Monoclinic Ti3Ta2NbC6 from first principles

Ti3Ta2NbC6 was built from TiTaC2 (P2/m; itself made from TaC by substitution) by replacing 33.3% of the Ta by Nb in an ordered pattern.

How was it computed?
r2SCAN: meta-GGA DFT (VASP), gave the structure
PBEsol: plane-wave DFT (Quantum ESPRESSO), relaxed for itself
PET-OMAD-S: machine-learned potential, relaxed for itself

Computing times, on virtual CPUs of a shared server
Method | k-points | One run
r2SCAN (VASP) | 7×11×5 | not given
r2SCAN (GPAW) | 7×11×5 | 5.1 min on 8 CPUs
PBEsol (Quantum ESPRESSO) | 7×11×5 | not given
SCAN (GPAW) | 7×11×5 | 4.7 min on 8 CPUs
PET-OMAD-S | n/a | under 1 s on 1 CPU
One run is the wall time to compute the 12-atom cell from scratch, at fixed geometry with those k-points, plus any analysis of its bands, orbitals and charges, which differs between methods.

The density of states is a broadened average over interpolated bands, and can be 20% or more from the value at the Fermi level itself. The formation energy's elemental references include diamond-cubic C.

Where are the atoms?
The crystal is monoclinic (P2/m). Its primitive cell in POSCAR format:
Ti3Ta2NbC6
1.0
-0.0047 5.3934 0
0 0 -3.1184
-7.6357 0.0042 0
C Ti Nb Ta
6 3 1 2
Direct
0.3381 0 0.8333
0.6619 0 0.1667
0 0 0.5
0.8289 0.5 0.8311
0.1711 0.5 0.1689
0.5 0.5 0.5
0.6653 0 0.6711
0.3347 0 0.3289
0.5 0.5 0
0 0 0
0.1697 0.5 0.6639
0.8303 0.5 0.3361

What does the calculation predict?
Method | Formation energy (eV/atom) | Volume per atom (Å³) | Bulk modulus (GPa) | Density of states within 0.4 eV of E_F (states/eV per atom)
r2SCAN | −0.938 | 10.70 | n/a | 0.28
PBEsol | −0.849 | 10.45 | n/a | 0.29
PET-OMAD-S | −0.866 | 10.44 | 260 | n/a

It has no band gap in r2SCAN, and the states at the Fermi level are mainly Ti d and Ta d.

What is known of its stability?
At 0 K, PET-OMAD-S finds no imaginary vibration in a supercell of 48 atoms.